Relaxed structures: Ir8Rh2Co

Films of Ir8Rh2Co with (001) faces were cut to different thicknesses. Each has the bulk's composition, and bare surfaces. Indices refer to the conventional cell of the ordered crystal (C2/m). The in-plane lattice was held at the bulk's, and all atoms relaxed.

Ir8Rh2Co (C2/m), spin-polarized, relaxed in PBEsol:
{"group": "C2/m", "cell": {"a": 13.675, "b": 3.787, "c": 5.999, "beta": 105.3}, "sites": [["Co", "2a", 0, 0, 0], ["Ir", "4i", 0.0441, 0.5, 0.7314], ["Ir", "4i", 0.09, 0, 0.4547], ["Ir", "4i", 0.1345, 0.5, 0.1781], ["Ir", "4i", 0.1801, 0, 0.9065], ["Rh", "4i", 0.2285, 0.5, 0.639]]}

Ir8Rh2Co (C2/m), spin-polarized, relaxed in r2SCAN+rVV10:
{"group": "C2/m", "cell": {"a": 13.702, "b": 3.804, "c": 6.008, "beta": 105.24}, "sites": [["Co", "2a", 0, 0, 0], ["Ir", "4i", 0.0442, 0.5, 0.7307], ["Ir", "4i", 0.0902, 0, 0.4546], ["Ir", "4i", 0.1353, 0.5, 0.18], ["Ir", "4i", 0.1801, 0, 0.9072], ["Rh", "4i", 0.228, 0.5, 0.6386]]}

The (001) surface of Ir8Rh2Co (C2/m), 5.8 Å film, spin-polarized, relaxed in r2SCAN:
11
Lattice="7.1316 -0.0048 0 -1.0182 3.6771 0 0 0 18.2613" pbc="T T F"
Ir 1.994 0.552 6.667
Rh 4.574 1.267 7.106
Ir 0.059 1.996 7.591
Ir 2.585 2.695 8.071
Ir 5.136 3.402 8.517
Co 1.533 0.425 9.131
Ir 4.045 1.12 9.744
Ir 6.596 1.826 10.191
Ir 1.99 2.531 10.67
Rh 4.606 3.255 11.155
Ir 1.073 0.297 11.594

The (001) surface of Ir8Rh2Co (C2/m), 5.8 Å film, spin-polarized, relaxed in PBEsol:
11
Lattice="7.0949 0 0 -1.0105 3.6493 0 0 0 18.2613" pbc="T T F"
Ir 2.001 0.554 6.715
Rh 4.578 1.268 7.126
Ir 0.054 1.979 7.696
Ir 2.616 2.689 7.97
Ir 5.132 3.385 8.556
Co 1.526 0.423 9.131
Ir 4.005 1.109 9.705
Ir 6.52 1.805 10.291
Ir 1.988 2.515 10.566
Rh 4.558 3.227 11.135
Ir 1.051 0.291 11.546

The (001) surface of Ir8Rh2Co (C2/m), 5.8 Å film, spin-polarized, relaxed in r2SCAN+rVV10:
11
Lattice="7.11 -0.0046 0 -1.015 3.6657 0 0 0 18.2613" pbc="T T F"
Ir 1.987 0.55 6.667
Rh 4.562 1.263 7.106
Ir 0.057 1.989 7.594
Ir 2.577 2.687 8.076
Ir 5.119 3.391 8.524
Co 1.529 0.423 9.131
Ir 4.033 1.117 9.737
Ir 6.576 1.821 10.186
Ir 1.985 2.523 10.667
Rh 4.59 3.244 11.155
Ir 1.071 0.297 11.594

The (001) surface of Ir8Rh2Co (C2/m), 11.6 Å film, spin-polarized, relaxed in r2SCAN:
22
Lattice="7.1316 -0.0048 0 -1.0182 3.6771 0 0 0 24.0471" pbc="T T F"
Ir 2.001 0.554 6.671
Rh 4.58 1.268 7.106
Ir 0.056 1.995 7.618
Ir 2.566 2.69 8.057
Ir 5.132 3.4 8.535
Co 1.489 0.412 9.132
Ir 4.049 1.121 9.65
Ir -0.507 1.839 10.186
Ir 2.02 2.539 10.703
Rh 4.593 3.251 11.218
Ir 1.033 0.286 11.777
Ir 3.567 0.988 12.27
Rh 6.121 1.695 12.83
Ir 1.562 2.412 13.344
Ir 4.089 3.112 13.861
Ir 0.551 0.153 14.397
Co 3.111 0.862 14.916
Ir 5.582 1.546 15.512
Ir 1.016 2.261 15.99
Ir 3.526 2.956 16.429
Rh 0.02 0.006 16.941
Ir 2.6 0.72 17.376

The (001) surface of Ir8Rh2Co (C2/m), 11.6 Å film, spin-polarized, relaxed in PBEsol:
22
Lattice="7.0949 0 0 -1.0105 3.6493 0 0 0 24.0471" pbc="T T F"
Ir 2.012 0.557 6.709
Rh 4.566 1.264 7.123
Ir 0.07 1.984 7.656
Ir 2.581 2.679 8.059
Ir 5.121 3.383 8.558
Co 1.496 0.414 9.165
Ir 4.031 1.116 9.667
Ir -0.5 1.826 10.194
Ir 2.005 2.52 10.694
Rh 4.581 3.233 11.216
Ir 1.029 0.285 11.778
Ir 3.549 0.983 12.269
Rh 6.081 1.684 12.831
Ir 1.563 2.397 13.353
Ir 4.067 3.091 13.853
Ir 0.546 0.151 14.38
Co 3.081 0.853 14.882
Ir 5.541 1.534 15.489
Ir 0.987 2.238 15.988
Ir 3.497 2.933 16.391
Rh 0.012 0.003 16.924
Ir 2.566 0.711 17.338

The (001) surface of Ir8Rh2Co (C2/m), 11.6 Å film, spin-polarized, relaxed in r2SCAN+rVV10:
22
Lattice="7.11 -0.0046 0 -1.015 3.6657 0 0 0 24.0471" pbc="T T F"
Ir 1.993 0.552 6.68
Rh 4.568 1.265 7.114
Ir 0.055 1.989 7.629
Ir 2.559 2.682 8.069
Ir 5.116 3.39 8.548
Co 1.488 0.412 9.14
Ir 4.037 1.118 9.656
Ir -0.505 1.833 10.19
Ir 2.013 2.531 10.705
Rh 4.58 3.241 11.219
Ir 1.03 0.285 11.778
Ir 3.557 0.985 12.269
Rh 6.102 1.69 12.828
Ir 1.559 2.405 13.342
Ir 4.077 3.102 13.857
Ir 0.549 0.152 14.391
Co 3.098 0.858 14.907
Ir 5.566 1.541 15.499
Ir 1.013 2.254 15.978
Ir 3.516 2.947 16.418
Rh 0.018 0.005 16.933
Ir 2.594 0.718 17.367
